Relaxed structures: Sn4S5Se3

In Sn4S5Se3, one Sn atom in 12 (site 2 of 4) was replaced by Al or Sb. All runs used one cell of 36 atoms, in which the atoms and the lattice relaxed.

Sn4S5Se3 (P3m1), relaxed in PBE+D3(BJ) (VASP):
{"group": "P3m1", "cell": {"a": 3.729, "c": 23.65}, "sites": [["S", "1a", 0, 0, 0.3706], ["S", "1b", "1/3", "2/3", 0.1276], ["S", "1c", "2/3", "1/3", 0.0043], ["S", "1c", "2/3", "1/3", 0.2472], ["S", "1c", "2/3", "1/3", 0.7507], ["Se", "1a", 0, 0, 0.8814], ["Se", "1b", "1/3", "2/3", 0.6289], ["Se", "1c", "2/3", "1/3", 0.4911], ["Sn", "1a", 0, 0, 0.0662], ["Sn", "1a", 0, 0, 0.5601], ["Sn", "1b", "1/3", "2/3", 0.3089], ["Sn", "1b", "1/3", "2/3", 0.8129]]}

Al substituting for Sn (site 2 of 4) in Sn4S5Se3 (P3m1), 1 in 12, relaxed in PBE+D3(BJ) (VASP):
{"group": "P31m", "cell": {"a": 6.445, "c": 23.013}, "sites": [["Al", "1a", 0, 0, 0.0645], ["S", "1a", 0, 0, 0.3676], ["S", "2b", "1/3", "2/3", 0.3677], ["S", "3c", 0, 0.3184, 0.0045], ["S", "3c", 0, 0.3332, 0.754], ["S", "3c", 0, 0.3335, 0.2406], ["S", "3c", 0, 0.6823, 0.1238], ["Se", "1a", 0, 0, 0.8887], ["Se", "2b", "1/3", "2/3", 0.8889], ["Se", "3c", 0, 0.3333, 0.49], ["Se", "3c", 0, 0.6666, 0.6321], ["Sn", "1a", 0, 0, 0.5612], ["Sn", "2b", "1/3", "2/3", 0.0649], ["Sn", "2b", "1/3", "2/3", 0.5612], ["Sn", "3c", 0, 0.6662, 0.8185], ["Sn", "3c", 0, 0.6667, 0.3039]]}

Sb substituting for Sn (site 2 of 4) in Sn4S5Se3 (P3m1), 1 in 12, relaxed in PBE+D3(BJ) (VASP):
{"group": "P31m", "cell": {"a": 6.468, "c": 23.581}, "sites": [["S", "1a", 0, 0, 0.3708], ["S", "2b", "1/3", "2/3", 0.3708], ["S", "3c", 0, 0.3333, 0.2471], ["S", "3c", 0, 0.3334, 0.7512], ["S", "3c", 0, 0.3419, 0.0021], ["S", "3c", 0, 0.6601, 0.1276], ["Sb", "1a", 0, 0, 0.065], ["Se", "1a", 0, 0, 0.8821], ["Se", "2b", "1/3", "2/3", 0.8822], ["Se", "3c", 0, 0.3333, 0.4913], ["Se", "3c", 0, 0.6665, 0.6295], ["Sn", "1a", 0, 0, 0.5606], ["Sn", "2b", "1/3", "2/3", 0.0651], ["Sn", "2b", "1/3", "2/3", 0.5605], ["Sn", "3c", 0, 0.6666, 0.309], ["Sn", "3c", 0, 0.6668, 0.8135]]}
